Relaxed structures: GaAl4P2As3

Shear strain was applied to GaAl4P2As3 between [11-20] and [0001]. The strain is the decrease of the right angle between them, in hundredths of a radian. Indices refer to the conventional cell of the ordered crystal (R3m). Only the atoms relaxed in the strained cells.

GaAl4P2As3 (R3m), relaxed in PBEsol (VASP):
{"group": "R3m", "cell": {"a": 3.953, "c": 48.442}, "sites": [["Al", "3a", 0, 0, 0.2024], ["Al", "3a", 0, 0, 0.3991], ["Al", "3a", 0, 0, 0.6002], ["Al", "3a", 0, 0, 0.8007], ["As", "3a", 0, 0, 0.1517], ["As", "3a", 0, 0, 0.3484], ["As", "3a", 0, 0, 0.75], ["Ga", "3a", 0, 0, 0.9976], ["P", "3a", 0, 0, 0.5511], ["P", "3a", 0, 0, 0.9488]]}

GaAl4P2As3 (R3m), +1.8% shear strain between [11-20] and [0001], relaxed in HSE06 (VASP):
10
Lattice="-1.9759 -0.0178 3.4224 -3.9519 -0.0356 0 1.8307 -16.1188 -1.1408" pbc="T T T"
As -0.116 -12.1 0
Al -0.081 -9.646 0
P -0.025 -2.481 0
Ga 0 -0.112 0
As -2.123 -15.414 1.141
Al -2.091 -12.962 1.141
P -2.026 -5.616 1.141
Al -2.001 -3.243 1.141
As -4.034 -8.836 2.282
Al -4.002 -6.381 2.282

GaAl4P2As3 (R3m), +1.8% shear strain between [11-20] and [0001], relaxed in PBEsol (VASP):
10
Lattice="-1.9767 -0.0178 3.4237 -3.9533 -0.0356 0 1.8313 -16.1295 -1.1412" pbc="T T T"
As -0.117 -12.11 0
Al -0.08 -9.653 0
P -0.024 -2.48 0
Ga -0.001 -0.119 0
As -2.125 -15.433 1.141
Al -2.092 -12.978 1.141
P -2.026 -5.615 1.141
Al -2 -3.24 1.141
As -4.035 -8.836 2.282
Al -4.002 -6.378 2.282

GaAl4P2As3 (R3m), +1.8% shear strain between [11-20] and [0001], relaxed in r2SCAN (VASP):
10
Lattice="-1.9766 -0.0178 3.4236 -3.9533 -0.0356 0 1.8313 -16.1277 -1.1412" pbc="T T T"
As -0.116 -12.108 0
Al -0.08 -9.654 0
P -0.025 -2.479 0
Ga -0.001 -0.112 0
As -2.124 -15.422 1.141
Al -2.091 -12.97 1.141
P -2.026 -5.618 1.141
Al -2.002 -3.242 1.141
As -4.035 -8.842 2.283
Al -4.003 -6.386 2.282

GaAl4P2As3 (R3m), +3.6% shear strain between [11-20] and [0001], relaxed in HSE06 (VASP):
10
Lattice="-1.9759 -0.0356 3.4224 -3.9519 -0.0711 0 1.6854 -16.101 -1.1408" pbc="T T T"
As -0.233 -12.1 0
Al -0.161 -9.646 0
P -0.049 -2.481 -0.001
Ga -0.001 -0.112 0.001
As -2.27 -15.432 1.141
Al -2.205 -12.98 1.141
P -2.076 -5.634 1.14
Al -2.025 -3.261 1.14
As -4.116 -8.871 2.281
Al -4.051 -6.417 2.281

GaAl4P2As3 (R3m), +3.6% shear strain between [11-20] and [0001], relaxed in PBEsol (VASP):
10
Lattice="-1.9767 -0.0356 3.4237 -3.9533 -0.0712 0 1.686 -16.1117 -1.1412" pbc="T T T"
As -0.235 -12.109 0
Al -0.16 -9.653 0
P -0.048 -2.481 -0.001
Ga -0.003 -0.119 0.001
As -2.274 -15.451 1.142
Al -2.207 -12.996 1.142
P -2.075 -5.633 1.141
Al -2.024 -3.258 1.141
As -4.117 -8.871 2.282
Al -4.05 -6.414 2.282

GaAl4P2As3 (R3m), +3.6% shear strain between [11-20] and [0001], relaxed in r2SCAN (VASP):
10
Lattice="-1.9766 -0.0356 3.4236 -3.9533 -0.0712 0 1.686 -16.1099 -1.1412" pbc="T T T"
As -0.232 -12.108 0
Al -0.16 -9.653 0
P -0.049 -2.48 0
Ga -0.004 -0.112 0.001
As -2.273 -15.439 1.142
Al -2.205 -12.988 1.142
P -2.076 -5.636 1.141
Al -2.026 -3.261 1.141
As -4.117 -8.877 2.282
Al -4.052 -6.421 2.282

GaAl4P2As3 (R3m), +5.4% shear strain between [11-20] and [0001], relaxed in HSE06 (VASP):
10
Lattice="-1.9759 -0.0533 3.4224 -3.9519 -0.1067 0 1.5401 -16.0832 -1.1408" pbc="T T T"
As -0.348 -12.1 0
Al -0.241 -9.646 0
P -0.074 -2.481 -0.001
Ga -0.002 -0.112 0.002
As -2.418 -15.449 1.142
Al -2.32 -12.998 1.142
P -2.126 -5.651 1.14
Al -2.05 -3.279 1.14
As -4.198 -8.906 2.281
Al -4.1 -6.452 2.281

GaAl4P2As3 (R3m), +5.4% shear strain between [11-20] and [0001], relaxed in PBEsol (VASP):
10
Lattice="-1.9767 -0.0534 3.4237 -3.9533 -0.1067 0 1.5407 -16.0939 -1.1412" pbc="T T T"
As -0.352 -12.109 0.001
Al -0.239 -9.653 0
P -0.072 -2.481 -0.001
Ga -0.006 -0.12 0.002
As -2.424 -15.468 1.143
Al -2.323 -13.014 1.142
P -2.124 -5.65 1.14
Al -2.047 -3.276 1.14
As -4.199 -8.907 2.282
Al -4.098 -6.449 2.282

GaAl4P2As3 (R3m), +5.4% shear strain between [11-20] and [0001], relaxed in r2SCAN (VASP):
10
Lattice="-1.9766 -0.0534 3.4236 -3.9533 -0.1067 0 1.5407 -16.0921 -1.1412" pbc="T T T"
As -0.348 -12.107 0
Al -0.24 -9.653 0
P -0.074 -2.48 -0.001
Ga -0.006 -0.112 0.002
As -2.422 -15.457 1.143
Al -2.32 -13.006 1.142
P -2.125 -5.654 1.14
Al -2.05 -3.279 1.14
As -4.198 -8.913 2.282
Al -4.101 -6.457 2.282
